Relaxed structures: MgHg4Te5

One point defect at a time was put into MgHg4Te5: Mg vacancy; Te vacancy (site 4 of 5). The perfect cell has 40 atoms. Its lattice was held, and the atoms relaxed.

A neutral Mg vacancy in MgHg4Te5 (R3m), 40-atom cell, relaxed in r2SCAN:
{"group": "R3m", "cell": {"a": 9.28, "c": 56.558}, "sites": [["Hg", "3a", 0, 0, 0.1006], ["Hg", "3a", 0, 0, 0.296], ["Hg", "3a", 0, 0, 0.5009], ["Hg", "3a", 0, 0, 0.6979], ["Hg", "9b", 0.1684, 0.3369, 0.4347], ["Hg", "9b", 0.1688, 0.3376, 0.0331], ["Hg", "9b", 0.1691, 0.3382, 0.8379], ["Hg", "9b", 0.1771, 0.3542, 0.6315], ["Mg", "9b", 0.0076, 0.5038, 0.8982], ["Te", "3a", 0, 0, 0.1508], ["Te", "3a", 0, 0, 0.3481], ["Te", "3a", 0, 0, 0.5512], ["Te", "3a", 0, 0, 0.7489], ["Te", "3a", 0, 0, 0.943], ["Te", "9b", 0.0165, 0.5083, 0.5532], ["Te", "9b", 0.1673, 0.3347, 0.0835], ["Te", "9b", 0.1683, 0.3366, 0.6822], ["Te", "9b", 0.1686, 0.3372, 0.4844], ["Te", "9b", 0.1693, 0.3386, 0.2823]]}

A neutral Mg vacancy in MgHg4Te5 (R3m), 40-atom cell, relaxed in PBEsol:
{"group": "R3m", "cell": {"a": 9.204, "c": 56.049}, "sites": [["Hg", "3a", 0, 0, 0.1015], ["Hg", "3a", 0, 0, 0.2971], ["Hg", "3a", 0, 0, 0.5013], ["Hg", "3a", 0, 0, 0.698], ["Hg", "9b", 0.1674, 0.3348, 0.033], ["Hg", "9b", 0.1675, 0.3351, 0.8379], ["Hg", "9b", 0.1679, 0.3358, 0.4345], ["Hg", "9b", 0.1765, 0.3531, 0.6309], ["Mg", "9b", 0.0117, 0.5059, 0.8978], ["Te", "3a", 0, 0, 0.1518], ["Te", "3a", 0, 0, 0.3487], ["Te", "3a", 0, 0, 0.5516], ["Te", "3a", 0, 0, 0.749], ["Te", "3a", 0, 0, 0.9421], ["Te", "9b", 0.0001, 0.5001, 0.7502], ["Te", "9b", 0.0273, 0.5136, 0.5536], ["Te", "9b", 0.1682, 0.3364, 0.6818], ["Te", "9b", 0.1683, 0.3367, 0.4845], ["Te", "9b", 0.1686, 0.3371, 0.2823]]}

A neutral Te vacancy (site 4 of 5) in MgHg4Te5 (R3m), 40-atom cell, relaxed in r2SCAN (doubtful: the result may have an error that comes from the set-up or the analysis):
39
Lattice="-4.6401 -8.0368 0 4.6401 -8.0368 0 0 5.3579 18.8526" pbc="T T T"
Hg -4.621 -8.05 0.006
Hg 2.292 -12.042 0.059
Te -0.15 -13.305 0.824
Te 2.165 -9.294 0.824
Te -0.045 -5.334 0.933
Te -2.438 -9.311 1.232
Hg -0.016 -13.933 3.539
Hg 2.776 -9.097 3.539
Hg -0.563 -5.035 3.763
Te -2.322 -6.989 4.579
Te 2.129 -6.589 4.648
Te 0.249 -2.535 4.579
Hg 0.573 -11.049 4.835
Hg -2.541 -6.561 7.315
Hg -0.231 -2.559 7.315
Hg 2.458 -6.78 7.44
Hg -0.141 -10.637 8.088
Te -0.077 -7.882 8.385
Te 2.145 -4.033 8.385
Te -2.377 -3.988 8.514
Te 0.017 -0.012 8.569
Hg -0.112 -7.977 11.21
Hg 2.211 -3.955 11.21
Hg -2.361 -3.997 11.434
Hg -0.065 0.035 11.466
Te -0.041 -5.336 12.296
Te -2.438 -1.285 12.271
Te 2.276 -1.317 12.311
Te -0.108 2.751 12.271
Mg -0.072 -5.319 15.127
Mg -2.421 -1.274 15.096
Mg -0.109 2.73 15.096
Mg 2.255 -1.304 15.154
Te -2.416 -6.641 15.939
Te -0.099 -2.628 15.939
Te -0.068 -10.679 15.982
Te 2.235 -6.651 15.983
Hg -0.364 -2.654 18.786
Hg 2.114 1.639 18.786

A neutral Te vacancy (site 4 of 5) in MgHg4Te5 (R3m), 40-atom cell, relaxed in PBEsol (doubtful: the result may have an error that comes from the set-up or the analysis):
39
Lattice="-4.6019 -7.9707 0 4.6019 -7.9707 0 0 5.3138 18.6829" pbc="T T T"
Hg 2.24 -11.923 0.047
Hg 4.593 -7.968 0.033
Te -0.17 -13.18 0.825
Te 2.123 -9.207 0.825
Te -0.068 -5.277 0.908
Te -2.45 -9.215 1.268
Hg -0.036 -13.747 3.539
Hg 2.681 -9.04 3.539
Hg -0.471 -5.044 3.723
Te -2.322 -6.931 4.505
Te 0.237 -2.498 4.505
Te 2.086 -6.52 4.608
Hg 0.828 -11.108 4.889
Hg -2.492 -6.546 7.239
Hg -0.181 -2.543 7.239
Hg 2.358 -6.678 7.401
Hg -0.077 -10.586 7.923
Te -0.095 -7.847 8.308
Te 2.144 -3.968 8.308
Te -2.311 -3.982 8.417
Te -0.018 0.008 8.444
Hg -0.113 -7.929 11.122
Hg 2.206 -3.912 11.122
Hg -2.353 -3.958 11.305
Hg -0.067 0.037 11.291
Te -0.043 -5.291 12.147
Te -2.411 -1.274 12.138
Te -0.105 2.722 12.138
Te 2.241 -1.296 12.191
Mg -0.085 -5.267 14.971
Mg -2.408 -1.264 14.958
Mg 2.218 -1.283 15.029
Mg -0.111 2.714 14.958
Te -2.403 -6.573 15.827
Te 2.205 -6.589 15.845
Te -0.113 -2.607 15.827
Te -0.081 -10.583 15.868
Hg -0.367 -2.635 18.657
Hg 2.096 1.632 18.657
